Relaxed structures from a DFT study of interstitial Cl in As2Se3 (P21/c)

They can include metastable forms and reference structures, such as a clean host or a free molecule. Learned potentials proposed many of the starting structures, and made any amorphous part.

A periodic cell (As24ClSe36, charge -1), relaxed in r2SCAN+rVV10:
61
Lattice="0 9.9959 0 0.1042 0 12.0943 12.9675 0 0.0064" pbc="T T T"
As 12.433 7.012 0.069
As 8.405 7.071 0.072
As 3.584 6.596 0.165
Se 4.377 8.607 1.205
Se 0.051 9.059 1.176
Se 8.981 9.125 1.173
Se 6.231 1.853 1.494
Se 1.871 2.067 1.474
Se 10.542 2.232 1.51
Se 1.674 6.011 1.639
Se 7.075 6.08 1.772
Se 10.938 6.105 1.804
Cl 4.412 4.899 2.368
As 6.087 8.032 2.817
As 1.556 8.076 2.832
As 10.443 8.215 2.872
As 9.081 3.149 3.226
As 4.682 2.605 3.291
As 0.581 3.099 3.261
Se 8.587 0.991 4.205
Se 12.844 0.993 4.235
Se 8.956 7.182 4.528
Se 4.296 0.464 4.568
Se 4.833 6.916 4.584
Se 0.188 7.063 4.582
Se 2.266 3.681 4.876
Se 6.199 3.687 4.878
Se 10.664 3.934 4.878
As 7.046 1.733 5.947
As 11.332 1.884 5.926
As 2.755 1.601 6.023
As 1.712 8.204 6.15
As 6.043 8.27 6.203
As 10.339 8.378 6.163
Se 2.274 6.143 7.23
Se 11.004 6.33 7.212
Se 6.742 6.229 7.268
Se 8.407 3.051 7.518
Se 12.75 3.087 7.53
Se 4.136 2.905 7.587
Se 0.268 9.198 7.837
Se 4.404 9.034 7.859
Se 8.83 9.212 7.871
As 3.865 6.927 8.893
As 8.288 7.092 8.91
As 12.529 7.148 8.901
As 7.037 1.997 9.247
As 11.293 2.113 9.226
As 2.729 1.911 9.302
Se 2.172 4.053 10.286
Se 6.426 4.066 10.303
Se 10.709 4.224 10.25
Se 11.142 8.313 10.515
Se 2.477 7.965 10.599
Se 6.864 8.068 10.618
Se 4.307 1.05 10.912
Se 8.648 1.264 10.907
Se 12.813 1.277 10.92
As 4.928 3.09 12.006
As 0.582 3.306 11.959
As 9.188 3.345 11.958

A periodic cell (As24ClSe36, charge +1), relaxed in r2SCAN+rVV10:
61
Lattice="0 9.9959 0 0.1042 0 12.0943 12.9675 0 0.0064" pbc="T T T"
As 12.268 6.595 0.124
As 8.106 6.747 0.115
Se 12.809 8.744 1.07
Se 8.722 8.814 1.157
Se 4.461 8.854 1.372
Se 1.854 1.726 1.458
Se 10.502 1.946 1.471
Se 6.228 1.991 1.492
Cl 1.28 5.133 1.84
Se 10.679 5.831 1.822
Se 6.581 5.89 1.839
Se 2.953 6.896 2.008
As 10.251 7.968 2.846
As 1.294 8.6 2.945
As 6.276 7.987 2.96
As 0.457 2.769 3.184
As 4.796 2.994 3.201
As 9.132 2.986 3.193
Se 4.284 0.89 4.259
Se 8.548 0.899 4.251
Se 12.819 0.73 4.364
Se 0.303 7.058 4.497
Se 8.842 6.968 4.586
Se 4.776 7.083 4.627
Se 2.005 3.704 4.811
Se 10.77 3.785 4.803
Se 6.362 3.826 4.856
As 2.713 1.739 5.95
As 7.026 1.802 5.94
As 11.265 1.778 5.978
As 1.657 8.238 6.166
As 10.29 8.189 6.182
As 6.136 8.307 6.244
Se 2.355 6.155 7.121
Se 10.915 6.107 7.191
Se 6.68 6.197 7.244
Se 4.091 3.01 7.531
Se 8.431 3.036 7.532
Se 12.74 2.958 7.529
Se 0.106 9.011 7.874
Se 4.503 9.114 7.853
Se 8.849 9.067 7.927
As 3.921 6.964 8.757
As 8.245 6.938 8.918
As 12.488 6.879 8.865
As 11.349 1.912 9.238
As 7.015 2.002 9.23
As 2.727 1.939 9.252
Se 2.123 4.007 10.314
Se 10.808 4.021 10.28
Se 6.422 4.09 10.284
Se 2.499 8.029 10.482
Se 11.074 7.885 10.568
Se 6.822 8.021 10.604
Se 12.943 1.029 10.816
Se 4.331 1.153 10.909
Se 8.566 1.17 10.89
As 4.095 6.982 11.903
As 0.588 3.025 11.967
As 4.905 3.199 11.992
As 9.24 3.198 11.958

A periodic cell (As24ClSe36, atomic moments summing to 0.7 μB), relaxed in r2SCAN+rVV10:
61
Lattice="0 9.9959 0 0.1042 0 12.0943 12.9675 0 0.0064" pbc="T T T"
As 3.58 6.604 0.134
As 12.438 6.9 0.118
As 8.388 7.059 0.079
Se 4.396 8.633 1.147
Se 0.103 8.966 1.16
Se 8.955 9.114 1.175
Se 6.183 1.778 1.482
Se 1.846 2.034 1.458
Se 10.543 2.208 1.499
Se 1.846 5.918 1.75
Se 10.927 6.085 1.874
Se 7.197 6.258 2.042
Cl 4.873 4.983 2.093
As 1.61 8.04 2.838
As 6.003 8.229 2.894
As 10.462 8.235 2.882
As 4.7 2.645 3.247
As 0.528 3.094 3.21
As 9.108 3.155 3.223
Se 8.604 1.014 4.218
Se 12.837 1.012 4.241
Se 4.183 0.573 4.439
Se 4.753 7.011 4.581
Se 0.203 7.066 4.578
Se 8.979 7.266 4.573
Se 6.214 3.704 4.848
Se 2.204 3.773 4.813
Se 10.682 3.961 4.874
As 7.039 1.756 5.939
As 11.325 1.911 5.937
As 2.67 1.713 5.965
As 1.696 8.226 6.16
As 6.016 8.28 6.236
As 10.367 8.41 6.242
Se 2.285 6.152 7.202
Se 6.707 6.214 7.241
Se 10.979 6.319 7.228
Se 8.376 3.067 7.52
Se 12.752 3.111 7.537
Se 4.103 2.909 7.555
Se 4.416 9.043 7.908
Se 0.241 9.136 7.886
Se 8.809 9.172 7.942
As 3.84 6.923 8.897
As 8.249 7.026 8.913
As 12.544 7.053 8.916
As 11.302 2.104 9.225
As 2.693 1.882 9.253
As 7.025 2.006 9.258
Se 10.72 4.221 10.247
Se 2.183 4.024 10.26
Se 6.367 4.055 10.322
Se 2.421 7.942 10.594
Se 11.155 8.168 10.58
Se 6.834 8.011 10.654
Se 4.291 0.99 10.833
Se 8.645 1.252 10.902
Se 12.822 1.261 10.909
As 0.587 3.289 11.938
As 9.203 3.329 11.947
As 4.866 3 11.974

A periodic cell (As24ClSe36, charge +1), relaxed in r2SCAN+rVV10:
61
Lattice="0 9.9959 0 0.1042 0 12.0943 12.9675 0 0.0064" pbc="T T T"
As 3.658 6.579 0.14
As 12.467 6.766 0.136
Se 4.209 8.74 1.063
Se 0.145 8.832 1.159
Se 8.824 8.907 1.385
Se 6.15 1.725 1.477
Se 1.811 1.983 1.482
Se 10.526 2.046 1.509
Cl 5.694 5.131 1.826
Se 2.089 5.819 1.853
Se 10.924 5.941 1.851
Se 7.334 6.922 2.018
As 1.664 7.973 2.852
As 10.648 8.043 2.974
As 5.648 8.602 2.951
As 4.749 2.777 3.196
As 0.441 3.014 3.207
As 9.086 3.021 3.229
Se 4.109 0.738 4.338
Se 8.591 0.896 4.259
Se 12.823 0.927 4.262
Se 4.678 7.031 4.486
Se 0.229 6.993 4.584
Se 9.146 7.15 4.644
Se 6.29 3.693 4.839
Se 2.088 3.788 4.822
Se 10.643 3.865 4.888
As 7.009 1.716 5.951
As 2.581 1.773 5.984
As 11.302 1.826 5.955
As 1.7 8.202 6.176
As 6.005 8.225 6.173
As 10.509 8.345 6.265
Se 6.724 6.157 7.142
Se 2.281 6.108 7.194
Se 11.054 6.23 7.253
Se 4.066 2.936 7.543
Se 8.366 2.979 7.55
Se 12.714 3.052 7.552
Se 4.464 8.987 7.895
Se 0.26 9.065 7.931
Se 8.861 9.136 7.865
As 8.292 6.985 8.769
As 3.864 6.858 8.872
As 12.613 6.948 8.941
As 11.289 2.026 9.249
As 2.652 1.925 9.253
As 7.019 1.892 9.274
Se 2.129 4.048 10.279
Se 6.412 3.967 10.317
Se 10.696 4.131 10.28
Se 6.861 8.03 10.496
Se 2.459 7.861 10.585
Se 11.19 8.047 10.623
Se 4.225 1.026 10.84
Se 8.631 1.147 10.941
Se 12.835 1.202 10.92
As 8.488 7.024 11.922
As 4.879 3.02 11.978
As 0.561 3.236 11.959
As 9.193 3.221 11.988

A periodic cell (As24ClSe36, charge +1), relaxed in r2SCAN+rVV10:
61
Lattice="0 9.9959 0 0.1042 0 12.0943 12.9675 0 0.0064" pbc="T T T"
As 8.031 6.806 0.108
As 12.297 6.796 0.128
As 3.813 6.853 0.102
Se 2.321 1.831 1.049
Se 0.034 8.799 1.208
Se 4.488 8.871 1.192
Se 8.59 8.87 1.184
Se 10.426 1.912 1.536
Se 6.224 2.108 1.469
Se 10.639 6.003 1.744
Se 6.539 5.885 1.826
Se 2.306 5.951 1.756
Cl 12.747 4.091 2.743
As 1.648 8.006 2.83
As 10.167 8.08 2.84
As 5.995 7.993 2.866
As 9.008 2.938 3.233
As 4.831 3.082 3.218
As 1.116 2.491 3.258
Se 8.421 0.815 4.218
Se 4.22 0.925 4.171
Se 12.773 0.795 4.254
Se 0.277 6.984 4.57
Se 4.548 6.991 4.563
Se 8.846 6.978 4.574
Se 6.358 3.792 4.934
Se 2.103 3.737 5.013
Se 10.441 3.749 5.014
As 2.87 1.702 6.043
As 6.974 1.701 5.954
As 11.287 1.75 5.978
As 5.969 8.215 6.148
As 1.642 8.24 6.154
As 10.271 8.198 6.159
Se 6.606 6.19 7.24
Se 10.941 6.169 7.238
Se 2.272 6.21 7.255
Se 8.414 2.894 7.541
Se 12.712 2.958 7.535
Se 4.237 3.005 7.592
Se 0.099 9.098 7.842
Se 4.472 9.118 7.861
Se 8.775 9.077 7.876
As 3.869 7.032 8.897
As 8.17 6.983 8.909
As 12.492 7.003 8.896
As 2.693 2.047 9.208
As 7.019 1.934 9.299
As 11.363 1.934 9.304
Se 2.086 4.164 10.145
Se 6.488 4.1 10.225
Se 10.881 4.052 10.357
Se 6.746 8.041 10.583
Se 11.07 8.037 10.593
Se 2.479 8.066 10.617
Se 13.027 1.109 10.858
Se 8.599 1.169 10.943
Se 4.182 1.334 11.036
As 0.712 3.167 11.877
As 9.262 3.206 12.002
As 4.989 3.436 11.99

A periodic cell (As24ClSe36, atomic moments summing to 0.7 μB), relaxed in r2SCAN+rVV10:
61
Lattice="0 9.9959 0 0.1042 0 12.0943 12.9675 0 0.0064" pbc="T T T"
As 3.941 6.724 0.146
As 12.551 6.739 0.211
As 8.281 6.861 0.176
Se 0.34 8.754 1.248
Se 4.489 8.799 1.206
Se 8.925 8.937 1.198
Se 1.83 2.035 1.473
Se 6.242 2.106 1.463
Se 10.438 2.357 1.454
Se 2.42 5.755 1.787
Se 6.753 5.986 1.869
Se 10.99 5.973 1.916
As 1.858 7.813 2.912
As 6.119 8.091 2.852
As 10.482 8.127 2.874
As 0.534 3.266 3.097
As 8.918 3.281 3.149
As 4.794 3.049 3.197
Se 12.069 1.335 3.622
Se 8.463 1.088 4.091
Se 4.387 0.879 4.158
Se 0.447 6.711 4.594
Se 4.779 7.029 4.592
Se 9.054 7.186 4.604
Cl 0.994 0.024 4.724
Se 6.299 3.874 4.913
Se 10.405 4.044 4.917
Se 1.987 3.568 4.974
As 11.037 1.909 5.818
As 6.973 1.781 5.898
As 2.908 1.55 5.979
As 1.849 7.927 6.218
As 10.555 8.246 6.246
As 6.146 8.254 6.221
Se 6.863 6.208 7.243
Se 2.501 5.904 7.335
Se 11.099 6.148 7.28
Se 12.7 2.799 7.409
Se 4.25 2.918 7.548
Se 8.388 2.967 7.536
Se 0.371 8.905 7.91
Se 4.564 8.986 7.916
Se 9.022 9.104 7.946
As 4.037 6.851 8.933
As 8.395 6.995 8.945
As 12.702 6.849 8.964
As 2.783 1.91 9.213
As 6.969 1.917 9.236
As 11.314 1.868 9.203
Se 10.787 4.061 10.101
Se 2.127 4.026 10.173
Se 6.374 4.069 10.182
Se 2.613 7.889 10.627
Se 6.964 8.027 10.637
Se 11.315 7.944 10.652
Se 12.89 1.134 10.905
Se 8.556 1.272 10.948
Se 4.271 1.156 10.971
As 9.163 3.423 11.783
As 0.593 3.219 11.868
As 4.901 3.259 11.932

A periodic cell (As24ClSe36, charge -1), relaxed in r2SCAN+rVV10:
61
Lattice="0 9.9959 0 0.1042 0 12.0943 12.9675 0 0.0064" pbc="T T T"
As 12.488 6.545 0.061
As 8.172 6.672 0.093
As 3.884 6.85 0.114
Se 12.959 8.654 1.146
Se 4.561 8.916 1.123
Se 9.011 8.626 1.158
Se 10.25 1.93 1.422
Se 1.946 2.011 1.456
Se 6.152 2.17 1.499
Se 10.926 5.433 1.536
Se 6.604 5.947 1.827
Se 2.392 5.984 1.836
As 10.533 7.567 2.755
As 1.682 8.101 2.763
As 6.147 8.124 2.78
As 0.552 2.987 3.218
As 9.009 3.01 3.223
As 4.673 3.18 3.174
Cl 10.735 9.928 3.607
Se 4.163 1.068 4.222
Se 8.078 1.036 4.269
Se 0.504 0.92 4.411
Se 8.988 6.811 4.538
Se 4.673 7.255 4.518
Se 0.404 7.073 4.559
Se 10.743 3.547 4.835
Se 2.052 3.99 4.874
Se 6.14 4.086 4.861
As 11.52 1.524 5.855
As 6.721 2.022 5.948
As 2.66 1.936 5.97
As 10.423 8.051 6.114
As 1.776 8.304 6.185
As 6.137 8.341 6.169
Se 11.069 6.011 7.185
Se 6.684 6.242 7.2
Se 2.553 6.27 7.183
Se 8.362 3.024 7.501
Se 12.712 2.866 7.554
Se 4.067 3.255 7.614
Se 8.946 8.998 7.826
Se 0.205 9.018 7.892
Se 4.628 9.209 7.889
As 12.636 6.841 8.823
As 8.299 6.933 8.867
As 4.041 7.088 8.904
As 2.697 2.07 9.221
As 6.911 2.073 9.208
As 11.322 1.829 9.261
Se 10.759 3.968 10.197
Se 6.381 4.199 10.241
Se 2 4.11 10.283
Se 11.208 7.795 10.549
Se 2.56 8.044 10.598
Se 6.943 7.985 10.596
Se 12.923 1.085 10.933
Se 8.421 1.204 10.891
Se 4.243 1.292 10.915
As 9.137 3.26 11.892
As 4.871 3.355 11.949
As 0.536 3.152 11.977

A periodic cell (As24ClSe36, atomic moments summing to 0.7 μB), relaxed in r2SCAN+rVV10:
61
Lattice="0 9.9959 0 0.1042 0 12.0943 12.9675 0 0.0064" pbc="T T T"
As 3.79 6.846 0.11
As 8.043 6.786 0.122
As 12.298 6.767 0.135
Se 2.227 1.857 1.054
Se 0.023 8.79 1.196
Se 4.459 8.877 1.183
Se 8.637 8.854 1.172
Se 10.419 1.907 1.509
Se 6.211 2.067 1.481
Se 6.53 5.909 1.836
Se 2.281 5.968 1.778
Se 10.673 5.974 1.78
Cl 12.811 3.935 2.731
As 1.615 8.024 2.846
As 10.2 8.069 2.847
As 5.987 8.03 2.854
As 9.018 2.953 3.208
As 4.805 3.074 3.192
As 1.158 2.339 3.359
Se 8.429 0.849 4.224
Se 4.189 0.939 4.181
Se 12.593 0.704 4.389
Se 0.263 6.95 4.567
Se 4.552 7.035 4.565
Se 8.843 7.006 4.579
Se 6.357 3.806 4.883
Se 10.457 3.782 4.96
Se 2.085 3.792 5.05
As 6.992 1.754 5.963
As 11.172 1.772 6.028
As 2.893 1.794 6.074
As 10.298 8.2 6.165
As 1.583 8.263 6.156
As 5.968 8.25 6.158
Se 10.924 6.147 7.238
Se 2.272 6.233 7.239
Se 6.601 6.206 7.222
Se 8.424 2.985 7.517
Se 12.675 2.958 7.547
Se 4.316 3.067 7.565
Se 4.455 9.135 7.859
Se 8.797 9.068 7.881
Se 13.032 9.089 7.882
As 3.85 7.039 8.891
As 8.166 6.977 8.901
As 12.488 6.969 8.896
As 2.854 2.029 9.209
As 7.007 1.988 9.262
As 11.333 1.966 9.316
Se 2.236 4.143 10.142
Se 6.514 4.128 10.247
Se 10.798 4.079 10.349
Se 2.454 8.049 10.617
Se 6.759 8.016 10.594
Se 11.071 8.006 10.597
Se 4.434 1.229 10.864
Se 8.56 1.164 10.92
Se 13.019 1.176 10.851
As 0.777 3.205 11.882
As 4.952 3.311 11.945
As 9.216 3.19 11.999

A periodic cell (As48ClSe72, charge -1), relaxed in r2SCAN+rVV10:
121
Lattice="0.1042 9.9959 12.0943 -0.1042 9.9959 -12.0943 -12.9675 9.9959 -0.0064" pbc="T T T"
Se -2.473 12.112 -10.618
Se -6.44 15.818 -10.29
As -11.257 17.909 -9.234
As -3.893 13.067 -8.88
Se -4.457 10.918 -7.929
Se -0.174 10.864 -7.899
Se -8.429 16.782 -7.509
Se -12.723 16.921 -7.533
Se -8.714 20.382 -7.535
Se -6.683 13.76 -7.202
Se -2.304 13.811 -7.219
As -5.97 11.706 -6.191
As -1.665 11.749 -6.182
As -10.283 21.483 -6.084
As -2.698 8.268 -5.945
As -11.323 18.117 -5.903
As -7.096 18.102 -5.906
Se -2.087 6.205 -4.904
Se -2.065 16.192 -4.869
Se -10.754 16.069 -4.804
Se -6.4 16.092 -4.784
Se -8.937 12.884 -4.584
Se -4.599 12.948 -4.588
Se -0.259 12.981 -4.589
Se -8.932 22.843 -4.529
Se -4.218 9.094 -4.22
Se -8.599 18.957 -4.175
Se -12.847 19.06 -4.242
Se -4.265 19.075 -4.237
As -4.784 6.96 -3.228
As -0.585 7.014 -3.18
As -0.438 16.948 -3.244
As -4.81 16.975 -3.184
As -9.182 16.867 -3.136
As -10.347 11.865 -2.87
As -5.992 11.91 -2.866
As -1.72 12.015 -2.879
As -10.347 21.886 -2.795
As -6.037 21.941 -2.844
Se -2.301 4.114 -1.858
Se -10.918 13.991 -1.863
Se -6.608 13.986 -1.823
Se -2.315 14.117 -1.844
Se -10.908 24.03 -1.842
Se -2.033 8.114 -1.562
Se -6.248 7.95 -1.522
Se -10.603 17.942 -1.472
Se -1.764 18.018 -1.504
Se -6.166 17.987 -1.443
Se -8.762 11.025 -1.254
Se -0.197 1.168 -1.175
Se -4.395 11.163 -1.204
Se -0.188 11.2 -1.196
Se -4.434 21.195 -1.183
Se -8.781 21.116 -1.112
As -3.813 3.268 -0.136
As -8.142 13.057 -0.138
As -12.451 13.203 -0.149
As -3.842 13.229 -0.139
As -12.466 23.228 -0.141
As -8.121 23.18 -0.102
As -4.843 6.751 0.094
As -0.609 6.867 0.079
As -0.404 16.745 0.102
As -4.54 16.939 0.076
As -9.128 26.649 0.082
As -9.397 16.581 0.179
Se -3.851 18.991 1.127
Se -8.514 8.703 1.172
Se -4.299 8.799 1.199
Se -0.132 8.945 1.166
Se -8.565 18.592 1.175
Se -12.671 28.768 1.167
Se -6.745 11.817 1.447
Se -11.045 11.955 1.434
Se -2.443 12.018 1.481
Se -11.099 21.977 1.472
Se -6.705 21.951 1.483
Se -11.271 15.982 1.682
Se -2.095 5.927 1.811
Se -1.929 15.934 1.825
Se -5.898 16.011 1.782
Se -10.649 25.792 1.801
Cl -8.551 14.83 2.403
As -2.695 8.018 2.843
As -6.825 18.033 2.757
As -11.491 18.084 2.775
As -2.432 18.067 2.845
As -6.97 7.894 2.864
As -12.348 12.974 3.228
As -3.889 12.976 3.204
As -12.477 23.011 3.202
As -8.122 22.967 3.2
As -8.283 12.561 3.26
Se -4.398 10.85 4.224
Se -0.128 10.909 4.209
Se -8.718 20.847 4.179
Se -8.159 17.053 4.535
Se -3.965 17.079 4.491
Se -4.043 6.97 4.597
Se -12.772 17.041 4.575
Se -6.732 13.618 4.828
Se -10.687 13.564 4.868
Se -2.313 13.802 4.862
Se -10.88 23.754 4.865
As -5.964 11.658 5.939
As -1.642 11.765 5.927
As -10.235 21.688 5.893
As -11.264 18.22 6.103
As -2.635 8.236 6.159
As -6.841 18.282 6.157
Se -10.587 16.148 7.1
Se -6.204 16.191 7.144
Se -4.575 12.974 7.509
Se -0.215 12.98 7.512
Se -8.437 19.037 7.851
Se -12.711 19.072 7.868
As -9.016 16.893 8.79
As -1.637 11.988 9.234
Se -6.544 14.054 10.247
Se -10.408 17.874 10.554

A periodic cell (As48ClSe72, charge +1), relaxed in r2SCAN+rVV10:
121
Lattice="0.1042 9.9959 12.0943 -0.1042 9.9959 -12.0943 -12.9675 9.9959 -0.0064" pbc="T T T"
Se -2.467 12.047 -10.626
Se -6.455 15.917 -10.259
As -11.332 18.05 -9.279
As -3.869 13.064 -8.899
Se -4.451 10.937 -7.908
Se -0.142 10.93 -7.896
Se -12.723 17.049 -7.538
Se -8.446 17.028 -7.537
Se -6.596 13.83 -7.205
Se -2.309 13.828 -7.217
As -5.937 11.772 -6.165
As -1.668 11.766 -6.184
As -10.318 21.759 -6.202
As -2.721 8.276 -5.928
As -11.344 18.267 -5.94
As -7.063 18.258 -5.926
Se -2.061 6.223 -4.889
Se -10.727 16.211 -4.872
Se -6.418 16.217 -4.862
Se -2.092 16.205 -4.847
Se -4.566 13.004 -4.556
Se -0.292 13.004 -4.569
Se -8.905 22.991 -4.595
Se -8.805 13.026 -4.488
Se -4.218 9.125 -4.195
Se -12.872 19.112 -4.227
Se -8.584 19.113 -4.204
Se -4.259 19.109 -4.208
As -4.796 7.001 -3.206
As -0.492 7.001 -3.214
As -9.135 16.992 -3.203
As -4.862 17.01 -3.183
As -0.514 17.007 -3.196
As -10.399 22.041 -2.935
As -10.289 12.01 -2.811
As -5.996 11.987 -2.847
As -1.684 11.975 -2.84
As -6.016 21.953 -2.813
Se -10.982 24.153 -1.952
Se -2.258 4.116 -1.86
Se -10.89 14.135 -1.845
Se -6.573 14.11 -1.845
Se -2.182 14.072 -1.746
Se -6.197 8.018 -1.483
Se -1.906 8.004 -1.483
Se -10.543 18.01 -1.474
Se -1.923 18.04 -1.488
Se -6.289 18.051 -1.493
Se -0.057 11.123 -1.254
Se -0.072 1.226 -1.18
Se -4.438 11.19 -1.178
Se -4.424 21.22 -1.159
Se -8.745 11.218 -1.141
Se -8.906 21.317 -1.102
As -12.346 23.159 -0.219
As -3.756 3.286 -0.126
As -3.802 13.222 -0.101
As -12.412 13.277 -0.131
As -8.087 13.281 -0.118
As -8.068 23.398 -0.115
As -4.825 6.767 0.121
As -0.52 6.772 0.12
As -9.153 16.766 0.124
As -4.871 16.838 0.116
As -0.593 16.792 0.133
As -9.074 26.861 0.098
Se -10.631 21.826 1.062
Se -4.176 8.81 1.18
Se -8.415 8.9 1.182
Se -12.83 18.804 1.185
Se -8.498 18.808 1.184
Se -4.305 18.908 1.182
Se -12.846 28.807 1.182
Se -6.7 22.087 1.447
Se -11.028 12.042 1.471
Se -6.707 12.044 1.484
Se -2.503 11.951 1.519
Se -2.027 5.913 1.842
Se -10.663 15.907 1.842
Se -6.352 15.913 1.84
Se -2.256 16.03 1.764
Se -10.563 25.969 1.771
Cl -0.132 14.126 2.738
As -2.708 18.13 2.83
As -6.895 8.043 2.854
As -2.615 8.024 2.854
As -11.262 18.012 2.85
As -6.927 18.022 2.856
As -8.134 13.049 3.198
As -3.932 12.969 3.221
As -12.437 13.056 3.197
As -8.055 23.069 3.222
As -11.806 22.471 3.256
Se -4.478 10.845 4.222
Se -0.183 10.79 4.242
Se -8.724 10.914 4.166
Se -8.619 20.917 4.201
Se -4.021 7.004 4.576
Se -12.662 16.995 4.575
Se -8.337 17.019 4.584
Se -4.044 17.062 4.578
Se -10.865 13.827 4.874
Se -6.581 13.793 4.903
Se -2.478 13.807 4.972
Se -10.774 23.707 4.999
As -5.975 11.716 5.937
As -1.656 11.818 5.969
As -10.011 21.689 6.059
As -2.638 8.245 6.176
As -11.287 18.253 6.167
As -6.919 18.252 6.16
Se -10.608 16.228 7.236
Se -6.269 16.211 7.227
Se -4.541 12.931 7.527
Se -0.209 12.998 7.519
Se -12.804 19.117 7.875
Se -8.421 19.134 7.874
As -9.036 17.034 8.89
As -1.577 11.977 9.274
Se -6.487 14.11 10.214
Se -10.429 18.047 10.614

A periodic cell (As48ClSe72, atomic moments summing to 0.7 μB), relaxed in r2SCAN+rVV10:
121
Lattice="0.1042 9.9959 12.0943 -0.1042 9.9959 -12.0943 -12.9675 9.9959 -0.0064" pbc="T T T"
Se -2.488 12.004 -10.631
Se -6.45 15.888 -10.271
As -11.329 18.018 -9.286
As -3.888 13.02 -8.906
Se -4.477 10.906 -7.901
Se -0.156 10.905 -7.905
Se -12.723 17.019 -7.548
Se -8.438 17.006 -7.544
Se -6.627 13.808 -7.229
Se -2.326 13.8 -7.23
As -1.672 11.747 -6.187
As -5.977 11.756 -6.174
As -10.299 21.741 -6.222
As -2.728 8.258 -5.937
As -7.046 18.233 -5.937
As -11.354 18.251 -5.947
Se -2.069 6.199 -4.905
Se -10.716 16.206 -4.871
Se -6.407 16.19 -4.871
Se -2.086 16.164 -4.849
Se -4.595 12.985 -4.57
Se -0.28 12.976 -4.59
Se -8.752 13.04 -4.429
Se -4.23 9.094 -4.204
Se -12.883 19.089 -4.236
Se -8.561 19.096 -4.222
Se -4.242 19.084 -4.218
As -4.816 6.971 -3.217
As -0.506 6.976 -3.226
As -9.143 16.989 -3.198
As -4.849 16.986 -3.195
As -0.513 16.963 -3.187
As -1.695 11.968 -2.868
As -10.267 21.959 -2.948
As -6.01 21.985 -2.857
As -10.263 12.014 -2.798
As -6.003 11.961 -2.849
Se -10.864 24.068 -1.972
Se -2.277 4.097 -1.834
Se -10.888 14.124 -1.819
Se -6.57 14.085 -1.84
Se -2.226 14.066 -1.799
Se -6.203 7.995 -1.486
Se -1.923 7.974 -1.496
Se -10.557 18.001 -1.479
Se -6.27 18.017 -1.496
Se -1.919 17.996 -1.476
Se -0.087 11.124 -1.278
Se -8.658 21.187 -1.292
Se -0.078 1.207 -1.193
Se -4.433 11.176 -1.186
Se -4.444 21.192 -1.188
Se -8.748 11.197 -1.115
As -12.309 23.135 -0.229
As -8.107 23.245 -0.171
As -3.793 3.242 -0.123
As -12.426 13.247 -0.129
As -3.793 13.21 -0.116
As -8.075 13.261 -0.107
As -4.823 6.743 0.112
As -0.534 6.743 0.108
As -0.575 16.746 0.139
As -9.166 16.772 0.123
As -4.861 16.802 0.115
As -9.077 26.811 0.091
Se -10.749 21.79 1.043
Se -4.17 8.787 1.176
Se -8.409 8.854 1.169
Se -12.866 18.783 1.172
Se -8.519 18.819 1.18
Se -4.276 18.872 1.168
Se -12.831 28.777 1.166
Se -2.481 11.937 1.489
Se -11.033 12.016 1.468
Se -6.685 12.017 1.476
Se -6.723 22.015 1.453
Se -2.04 5.872 1.824
Se -10.677 15.903 1.837
Se -6.36 15.92 1.84
Se -2.208 15.993 1.794
Se -10.569 25.933 1.767
As -6.887 8.01 2.845
As -2.611 7.981 2.849
Cl -0.041 13.978 2.755
As -11.302 17.999 2.848
As -6.95 18.03 2.849
As -2.691 18.102 2.828
As -12.443 13.026 3.189
As -8.109 13.028 3.183
As -3.9 12.973 3.189
As -8.092 23.031 3.197
As -11.722 22.324 3.359
Se -8.698 10.899 4.149
Se -4.457 10.858 4.206
Se -8.668 20.912 4.231
Se -0.33 10.704 4.34
Se -4.021 6.977 4.577
Se -12.674 16.948 4.573
Se -8.353 17.018 4.575
Se -4.053 17.052 4.566
Se -10.865 13.804 4.854
Se -6.559 13.797 4.871
Se -2.464 13.809 4.939
Se -10.749 23.767 5.076
As -5.928 11.745 5.938
As -1.738 11.794 5.992
As -10.008 21.756 6.115
As -2.619 8.211 6.173
As -11.318 18.247 6.158
As -6.937 18.246 6.158
Se -10.63 16.215 7.223
Se -6.289 16.197 7.209
Se -8.772 12.986 7.435
Se -4.506 13 7.503
Se -0.237 12.979 7.517
Se -12.832 19.076 7.881
Se -8.442 19.109 7.875
As -9.05 17.001 8.88
As -1.595 11.974 9.269
Se -6.463 14.11 10.233
Se -10.434 18.011 10.614

A periodic cell (As24ClSe36, charge -1), relaxed in r2SCAN+rVV10:
61
Lattice="0 9.9959 0 0.1042 0 12.0943 12.9675 0 0.0064" pbc="T T T"
As 7.991 6.727 0.138
As 3.708 6.843 0.126
As 12.295 6.785 0.166
Se 2.558 2.311 1.053
Se 8.609 8.807 1.158
Se 12.932 8.845 1.219
Se 4.361 8.902 1.16
Se 10.291 1.765 1.474
Se 6.19 2.099 1.466
Se 6.437 5.937 1.849
Se 2.216 5.997 1.849
Se 10.709 5.96 1.829
Cl 12.761 3.581 2.546
As 5.906 8.078 2.836
As 1.532 8.067 2.878
As 10.167 8.061 2.864
As 9.069 2.92 3.224
As 4.853 3.112 3.225
As 1.115 1.99 3.308
Se 4.297 0.951 4.176
Se 8.478 0.835 4.261
Se 12.508 0.598 4.64
Se 0.193 6.929 4.573
Se 8.798 7.013 4.595
Se 4.499 7.08 4.568
Se 1.943 3.596 4.902
Se 10.579 3.75 4.916
Se 6.477 3.832 4.862
As 2.918 1.74 6.032
As 7.076 1.806 5.994
As 11.088 1.77 6.174
As 10.249 8.169 6.212
As 1.492 8.271 6.161
As 5.933 8.278 6.165
Se 2.233 6.225 7.188
Se 6.527 6.212 7.215
Se 10.882 6.102 7.263
Se 4.324 3.111 7.424
Se 8.544 3.053 7.487
Se 12.701 2.955 7.604
Se 12.965 9.039 7.931
Se 4.398 9.136 7.858
Se 8.742 9.058 7.91
As 8.11 6.934 8.897
As 12.442 6.906 8.928
As 3.8 7.015 8.864
As 2.955 2.067 9.145
As 7.039 2.079 9.19
As 11.462 2.002 9.453
Se 2.451 4.23 10.022
Se 6.643 4.194 10.178
Se 10.78 4.087 10.446
Se 2.385 8.013 10.599
Se 6.717 7.964 10.611
Se 11.039 7.983 10.623
Se 4.619 1.24 10.702
Se 8.534 1.153 10.864
Se 0.272 1.384 10.965
As 4.901 3.298 11.898
As 1.019 3.478 11.88
As 9.13 3.147 12.017
